Cu2ZnTiSe4 (I-42m)

This crystal was derived from Cu2HgSnSe4 (I-42m) by replacing Hg by Zn, then replacing Sn by Ti.

The geometry is from r2SCAN (VASP, 500 eV cutoff) under symmetry constraints. Single-point runs followed with PBE (VASP). Values from PBEsol (GPAW) and the machine-learned potential PET-MAD-S 1.6 follow a separate relaxation.

Computing times, on virtual CPUs of a shared server
Method | k-points | One run
r2SCAN (VASP) | 6×6×6 | not given
r2SCAN (GPAW) | 6×6×6 | 5.6 min on 6 CPUs
PBEsol (GPAW) | 6×6×6 | 3 min on 2 CPUs
PBE (VASP) | 6×6×6 | not given
SCAN (GPAW) | 6×6×6 | 7.7 min on 2 CPUs
PET-MAD-S 1.6 | n/a | under 1 s on 1 CPU
One run is the wall time to compute the 8-atom cell from scratch, at fixed geometry with those k-points, plus any analysis of its bands, orbitals and charges, which differs between methods.

{"space_group": "I-42m (No. 121)", "abc_angstrom": [5.631, 5.631, 11.094], "angles": [90, 90, 90], "sites": [["Cu", "4d", 0, 0.5, 0.25], ["Se", "8i", 0.2532, 0.2532, 0.1277], ["Ti", "2b", 0, 0, 0.5], ["Zn", "2a", 0, 0, 0]]}

Ti has 4 Se at 2.42 Å; Zn has 4 Se at 2.46 Å; Cu has 4 Se at 2.41 Å.

Property | r2SCAN | PBEsol | PET-MAD-S 1.6 | PBE
Band gap (eV) | 0.60 | 0.41 | n/a | 0.40
Formation energy (eV/atom) | −0.719 | −0.551 | −0.723 | n/a
Volume per atom (Å³) | 21.98 | 21.51 | 21.95 | n/a
Bulk modulus (GPa) | n/a | n/a | 68 | n/a
Harmonic-mean electron mass (m_e) | 1.173 | 1.108 | n/a | 1.150
Harmonic-mean hole mass (m_e) | 1.57 | 1.72 | n/a | 1.49
Highest TO phonon at Γ (cm⁻¹) | n/a | n/a | 306 | n/a

In r2SCAN the gap is indirect; the valence edge is mainly Cu d and Se p; the conduction edge is mainly Ti d.

At 0 K, local-orbital PBE in the program CP2K finds no imaginary vibration at the zone centre.